Crystal record: PbSi8C (R3m)

This crystal was derived from SnSi8C (R3m; itself made from Si by substitution) by replacing Sn by Pb.

We optimised the atoms and lattice with plane-wave r2SCAN in VASP, keeping the symmetry. For comparison we relaxed it with the machine-learned potential PET-OMat-S.

Computing times, on virtual CPUs of a shared Intel Xeon server
Method | k-points | One run
r2SCAN (VASP) | 10×10×10 | 4.7 min on 6 CPUs
SCAN (VASP) | 10×10×10 | 14 min on 4 CPUs
PET-OMat-S | n/a | under 1 s on 1 CPU
One run is the wall time to compute the 10-atom cell from scratch, at fixed geometry with those k-points, plus any analysis of its bands, orbitals and charges, which differs between methods.

A machine-learned potential finds that this structure, once disturbed, distorts and gains at least 171 meV per atom. The formation energy's elemental references include diamond-cubic C. The density of states is a broadened average over interpolated bands, and can be 20% or more from the value at the Fermi level itself.

data_PbSi8C
_symmetry_space_group_name_H-M 'R3m'
_symmetry_Int_Tables_number 160
_cell_length_a 3.8
_cell_length_b 3.8
_cell_length_c 47.277
_cell_angle_alpha 90
_cell_angle_beta 90
_cell_angle_gamma 120
loop_
_atom_site_label
_atom_site_fract_x
_atom_site_fract_y
_atom_site_fract_z
C1 0 0 0.4967
Si1 0 0 0.9529
Si2 0 0 0.3029
Si3 0 0 0.5362
Si4 0 0 0.1526
Si5 0 0 0.7529
Si6 0 0 0.103
Si7 0 0 0.3527
Si8 0 0 0.703
Pb1 0 0 0.8971

At 0 K, PET-OMat-S finds it unstable, with imaginary vibration in a supercell of 40 atoms (down to 70i cm⁻¹). In r2SCAN it is unstable against its elements.

Formation energy (eV/atom): r2SCAN gives 0.370, PET-OMat-S gives 0.361
Volume per atom (Å³): r2SCAN gives 19.71, PET-OMat-S gives 19.96
Bulk modulus (GPa): PET-OMat-S gives 75
Density of states at E_F (states/eV per atom): r2SCAN gives 0.18

It has no band gap in r2SCAN. The tight-binding model GFN1-xTB disagrees on the density of states at E_F, giving 0.37 states/eV per atom.